La2CoCuC (P4/mmm)

The starting structure is a calculated one from the Alexandria database (agm001613144).

Method
The geometry is from r2SCAN (500 eV cutoff) under symmetry constraints. Values from the hybrid HSE06 follow a separate relaxation.

Computing times, on virtual CPUs of a shared Intel Xeon server
Method | k-points | One run
r2SCAN | 7×7×10 | 65 s on 1 CPU
r2SCAN+rVV10 | 7×7×10 | 47 s on 1 CPU
HISS | 6×6×8 | 1.8 min on 4 CPUs
HSE06 | 6×6×8 | 1.7 min on 4 CPUs
One run is the wall time to compute the 5-atom cell from scratch, at fixed geometry with those k-points, plus any analysis of its bands, orbitals and charges, which differs between methods.

The properties listed below are for a state with no moment on Co. The formation energy's elemental references include diamond-cubic C. The plasma energy is the unscreened one, from the bands' slopes on the Fermi surface, which was sampled on a fine grid of its own, and not on the k-mesh. It is not the plasmon's energy, which is shifted by transitions between bands. Among metals that have been measured, Drude fits to optical data mostly come within 10% of such values for simple and noble metals. They are up to about 40% lower for transition metals and their compounds, and lower still for strongly correlated ones. The mean over directions is a root mean square. The product ρλ of resistivity and mean free path follows from the Fermi surface alone, which was sampled on a fine grid of its own, and not on the k-mesh. It assumes one mean free path λ for all electrons, and gives neither ρ nor λ by itself. The smaller it is, the less resistivity a thin film's or wire's surfaces add. As a guide to real films it is rough: among metals that have been measured, fits to resistivity against thickness match it for some, and are larger for most, at times tenfold. The mean over directions is a harmonic one, and can be far from the value in any one direction: here the values in the basal plane and along c differ by a factor of up to 1.6. HSE06 tends to make a metal's bands too wide and its moments too large, so a GGA is often nearer to measurement.

Properties
Method | Formation energy (eV/atom) | Volume per atom (Å³) | Drude plasma energy (mean over directions), in eV | Resistivity times mean free path, ρλ (mean over directions), in 10⁻¹⁶ Ω m²
r2SCAN | −0.200 | 20.30 | 3.87 | 17.1
HSE06 | −0.096 | 20.23 | n/a | n/a

It has no band gap in r2SCAN, and the states at the Fermi level are mainly La d and Co d. It has none in HISS or HSE06 either.

Stability
At 0 K, PBEsol in a DFT program finds an imaginary vibration in a supercell of 80 atoms, which may only come from too few k-points, though HSE06 finds no imaginary vibration at the zone centre.

Structure
The crystal is tetragonal (P4/mmm). Its primitive cell in extended XYZ format, in Å:
5
Lattice="5.3111 0 0 0 5.3111 0 0 0 3.5981" pbc="T T T"
C 0 0 1.799
Co 0 0 0
Cu 2.656 2.656 0
La 0 2.656 1.799
La 2.656 0 1.799